Computed properties of Sm2TiAlO6 (R-3)

Sm2TiAlO6 was modelled from PrTiO3 (R-3c) by replacing 50% of the Ti by Al in an ordered pattern, then replacing Pr by Sm.

Method
Structure relaxed by PBE in the program VASP. Also run on that structure: LAK (VASP). Relaxed separately: the machine-learned potential SevenNet-0.

Computing times, on virtual CPUs of a shared server
Method | k-points | One run
PBE (VASP) | 7×7×7 | 2.3 min on 8 CPUs
LAK (VASP) | 7×7×7 | 17 min on 4 CPUs
SevenNet-0 | n/a | under 1 s on 1 CPU
One run is the wall time to compute the 10-atom cell from scratch, at fixed geometry with those k-points, plus any analysis of its bands, orbitals and charges, which differs between methods.

The density of states is a broadened average over interpolated bands, and can be 20% or more from the value at the Fermi level itself. PBE often misses the gap of magnetic compounds like this one. PBE: Without U the 4f levels lie too near the Fermi level. LAK: Without U the 4f levels lie too near the Fermi level. The spins were started parallel, and another order may lie lower.

Structure
Trigonal, R-3 (No. 148, hexagonal axes), with a = 5.458 Å, c = 13.240 Å
O 18f (0.1143, 0.3284, 0.0823)
Al 3a (0, 0, 0)
Ti 3b (0, 0, 1/2)
Sm 6c (0, 0, 0.2496)

Properties
Property | PBE | SevenNet-0 | LAK
Formation energy (eV/atom) | −3.188 | −3.223 | n/a
Spin moment per atom (μB) | 1.10 | n/a | 1.10
Volume per atom (Å³) | 11.39 | 11.39 | n/a
Density of states at E_F (states/eV per atom) | 1.56 | n/a | 0.86

It has no band gap in PBE, and the states at the Fermi level are mainly Sm f.

Stability
At 0 K, SevenNet-0 finds almost no stiffness against one strain.